Relaxed structures: CaBe2N2

In CaBe2N2, one N atom in 16 was replaced by P, As or Se. All runs used one cell of 40 atoms, in which the atoms and the lattice relaxed.

CaBe2N2 (I4/mcm), relaxed in r2SCAN:
{"group": "I4/mcm", "cell": {"a": 5.534, "c": 6.843}, "sites": [["Be", "8h", 0.1259, 0.3741, 0.5], ["Ca", "4a", 0, 0, 0.25], ["N", "8h", 0.1695, 0.3305, 0]]}

P substituting for N in CaBe2N2 (I4/mcm), 1 in 16, relaxed in r2SCAN:
{"group": "Imm2", "cell": {"a": 7.897, "b": 13.893, "c": 8.029}, "sites": [["Be", "2a", 0, 0, 0.1378], ["Be", "2a", 0, 0, 0.8852], ["Be", "2b", 0, 0.5, 0.0809], ["Be", "2b", 0, 0.5, 0.8551], ["Be", "4c", 0.1264, 0, 0.4994], ["Be", "4c", 0.1406, 0.5, 0.5214], ["Be", "4d", 0, 0.2532, 0.3743], ["Be", "4d", 0, 0.2539, 0.6259], ["Be", "8e", 0.1261, 0.2483, 0.0017], ["Ca", "8e", 0.2394, 0.1293, 0.7468], ["Ca", "8e", 0.2438, 0.1257, 0.2561], ["N", "2a", 0, 0, 0.338], ["N", "2a", 0, 0, 0.6749], ["N", "2b", 0, 0.5, 0.6654], ["N", "4c", 0.1628, 0, 0.0152], ["N", "4c", 0.1718, 0.5, 0.9743], ["N", "4d", 0, 0.2459, 0.1699], ["N", "4d", 0, 0.2493, 0.8313], ["N", "8e", 0.169, 0.2507, 0.5009], ["P", "2b", 0, 0.5, 0.3169]]}

P substituting for N in CaBe2N2 (I4/mcm), 1 in 16, relaxed in PBEsol:
{"group": "Imm2", "cell": {"a": 7.899, "b": 13.643, "c": 8.026}, "sites": [["Be", "2a", 0, 0, 0.137], ["Be", "2a", 0, 0, 0.8846], ["Be", "2b", 0, 0.5, 0.0814], ["Be", "2b", 0, 0.5, 0.8558], ["Be", "4c", 0.126, 0, 0.4996], ["Be", "4c", 0.1405, 0.5, 0.5214], ["Be", "4d", 0, 0.2545, 0.6258], ["Be", "4d", 0, 0.2546, 0.3745], ["Be", "8e", 0.1259, 0.2481, 0.0017], ["Ca", "8e", 0.2388, 0.1291, 0.7465], ["Ca", "8e", 0.2432, 0.1259, 0.2564], ["N", "2a", 0, 0, 0.3375], ["N", "2a", 0, 0, 0.6746], ["N", "2b", 0, 0.5, 0.6657], ["N", "4c", 0.1629, 0, 0.0143], ["N", "4c", 0.1722, 0.5, 0.9748], ["N", "4d", 0, 0.2461, 0.1701], ["N", "4d", 0, 0.2492, 0.8312], ["N", "8e", 0.1692, 0.2513, 0.501], ["P", "2b", 0, 0.5, 0.3172]]}

As substituting for N in CaBe2N2 (I4/mcm), 1 in 16, relaxed in r2SCAN:
{"group": "Imm2", "cell": {"a": 7.91, "b": 13.95, "c": 8.067}, "sites": [["As", "2b", 0, 0.5, 0.3148], ["Be", "2a", 0, 0, 0.1401], ["Be", "2a", 0, 0, 0.8876], ["Be", "2b", 0, 0.5, 0.0746], ["Be", "2b", 0, 0.5, 0.8521], ["Be", "4c", 0.1268, 0, 0.4994], ["Be", "4c", 0.1428, 0.5, 0.5247], ["Be", "4d", 0, 0.2536, 0.3741], ["Be", "4d", 0, 0.2548, 0.6255], ["Be", "8e", 0.1261, 0.2481, 0.002], ["Ca", "8e", 0.2366, 0.1305, 0.746], ["Ca", "8e", 0.2428, 0.1256, 0.2571], ["N", "2a", 0, 0, 0.3395], ["N", "2a", 0, 0, 0.6759], ["N", "2b", 0, 0.5, 0.6645], ["N", "4c", 0.1618, 0, 0.0181], ["N", "4c", 0.172, 0.5, 0.9702], ["N", "4d", 0, 0.2453, 0.1698], ["N", "4d", 0, 0.2492, 0.8313], ["N", "8e", 0.1689, 0.2508, 0.501]]}

As substituting for N in CaBe2N2 (I4/mcm), 1 in 16, relaxed in PBEsol:
{"group": "Imm2", "cell": {"a": 7.912, "b": 13.699, "c": 8.063}, "sites": [["As", "2a", 0, 0, 0.6848], ["Be", "2a", 0, 0, 0.1472], ["Be", "2a", 0, 0, 0.9249], ["Be", "2b", 0, 0.5, 0.1131], ["Be", "2b", 0, 0.5, 0.8607], ["Be", "4c", 0.1264, 0.5, 0.5003], ["Be", "4c", 0.1427, 0, 0.4754], ["Be", "4d", 0, 0.2444, 0.3745], ["Be", "4d", 0, 0.2447, 0.6258], ["Be", "8e", 0.1259, 0.2521, 0.998], ["Ca", "8e", 0.2359, 0.3696, 0.2543], ["Ca", "8e", 0.2421, 0.3742, 0.7425], ["N", "2a", 0, 0, 0.3352], ["N", "2b", 0, 0.5, 0.3243], ["N", "2b", 0, 0.5, 0.661], ["N", "4c", 0.1618, 0.5, 0.9828], ["N", "4c", 0.1724, 0, 0.0293], ["N", "4d", 0, 0.2508, 0.1688], ["N", "4d", 0, 0.2546, 0.83], ["N", "8e", 0.1691, 0.2485, 0.4989]]}

Se substituting for N in CaBe2N2 (I4/mcm), 1 in 16, relaxed in r2SCAN:
{"group": "Imm2", "cell": {"a": 7.901, "b": 14.058, "c": 8.03}, "sites": [["Be", "2a", 0, 0, 0.1478], ["Be", "2a", 0, 0, 0.9261], ["Be", "2b", 0, 0.5, 0.1179], ["Be", "2b", 0, 0.5, 0.8645], ["Be", "4c", 0.1261, 0.5, 0.5014], ["Be", "4c", 0.1454, 0, 0.4703], ["Be", "4d", 0, 0.2429, 0.3741], ["Be", "4d", 0, 0.2454, 0.625], ["Be", "8e", 0.1258, 0.2512, 0.9975], ["Ca", "8e", 0.2326, 0.3674, 0.2543], ["Ca", "8e", 0.2403, 0.3729, 0.7411], ["N", "2a", 0, 0, 0.3362], ["N", "2b", 0, 0.5, 0.3259], ["N", "2b", 0, 0.5, 0.6644], ["N", "4c", 0.1627, 0.5, 0.9884], ["N", "4c", 0.1721, 0, 0.026], ["N", "4d", 0, 0.2502, 0.1691], ["N", "4d", 0, 0.2514, 0.8286], ["N", "8e", 0.1697, 0.2471, 0.4988], ["Se", "2a", 0, 0, 0.6839]]}

Se substituting for N in CaBe2N2 (I4/mcm), 1 in 16, relaxed in PBEsol:
{"group": "Imm2", "cell": {"a": 7.903, "b": 13.801, "c": 8.026}, "sites": [["Be", "2a", 0, 0, 0.1348], ["Be", "2a", 0, 0, 0.8817], ["Be", "2b", 0, 0.5, 0.0748], ["Be", "2b", 0, 0.5, 0.8532], ["Be", "4c", 0.1258, 0, 0.4989], ["Be", "4c", 0.1452, 0.5, 0.5294], ["Be", "4d", 0, 0.2557, 0.3751], ["Be", "4d", 0, 0.2581, 0.6258], ["Be", "8e", 0.1256, 0.2487, 0.0024], ["Ca", "8e", 0.232, 0.1324, 0.7454], ["Ca", "8e", 0.2397, 0.1271, 0.259], ["N", "2a", 0, 0, 0.335], ["N", "2a", 0, 0, 0.674], ["N", "2b", 0, 0.5, 0.6643], ["N", "4c", 0.1628, 0, 0.0108], ["N", "4c", 0.1726, 0.5, 0.9746], ["N", "4d", 0, 0.2488, 0.1716], ["N", "4d", 0, 0.2499, 0.8306], ["N", "8e", 0.1699, 0.2535, 0.5012], ["Se", "2b", 0, 0.5, 0.3167]]}
